Relaxed structures: Cu2CoSiO5

In Cu2CoSiO5, a fraction x of the Si atoms was replaced by Ge. Every composition used one cell of 18 atoms with 2 of these sites, and the atoms and the lattice relaxed.

Cu2CoSiO5 (C2/m), spin-polarized, relaxed in PBEsol (Quantum ESPRESSO) (doubtful):
{"group": "C2/m", "cell": {"a": 9.513, "b": 5.907, "c": 8.028, "beta": 117.52}, "sites": [["Co", "4h", 0, 0.2889, 0.5], ["Cu", "4e", 0.25, 0.25, 0], ["Cu", "4i", 0.1072, 0, 0.201], ["O", "4i", 0.0753, 0.5, 0.3625], ["O", "4i", 0.0995, 0, 0.4313], ["O", "4i", 0.1195, 0, 0.969], ["O", "8j", 0.2224, 0.2326, 0.7344], ["Si", "4i", 0.2441, 0.5, 0.3567]]}

Cu4Co2SiGeO10 (Cm), spin-polarized, relaxed in PBEsol (Quantum ESPRESSO) (doubtful):
{"group": "Cm", "cell": {"a": 9.62, "b": 5.97, "c": 8.036, "beta": 117.72}, "sites": [["Co", "4b", 0.0008, 0.287, 0.4964], ["Cu", "2a", 0.105, 0, 0.1969], ["Cu", "2a", 0.3947, 0.5, 0.8019], ["Cu", "4b", 0.2476, 0.2533, 0.0007], ["Ge", "2a", 0.2624, 0, 0.648], ["O", "2a", 0.0761, 0.5, 0.3613], ["O", "2a", 0.0905, 0, 0.4225], ["O", "2a", 0.1211, 0, 0.9686], ["O", "2a", 0.3795, 0.5, 0.0335], ["O", "2a", 0.3997, 0.5, 0.5689], ["O", "2a", 0.4418, 0, 0.6424], ["O", "4b", 0.2181, 0.2483, 0.7364], ["O", "4b", 0.276, 0.2686, 0.2659], ["Si", "2a", 0.2441, 0.5, 0.3572]]}

Cu2CoGeO5 (C2/m), spin-polarized, relaxed in PBEsol (Quantum ESPRESSO) (doubtful):
{"group": "C2/m", "cell": {"a": 9.708, "b": 6.017, "c": 8.056, "beta": 117.9}, "sites": [["Co", "4h", 0, 0.2853, 0.5], ["Cu", "4e", 0.25, 0.25, 0], ["Cu", "4i", 0.1041, 0, 0.1956], ["Ge", "4i", 0.2378, 0.5, 0.3528], ["O", "4i", 0.0583, 0.5, 0.3551], ["O", "4i", 0.0908, 0, 0.422], ["O", "4i", 0.1213, 0, 0.9671], ["O", "8j", 0.2195, 0.248, 0.7352]]}
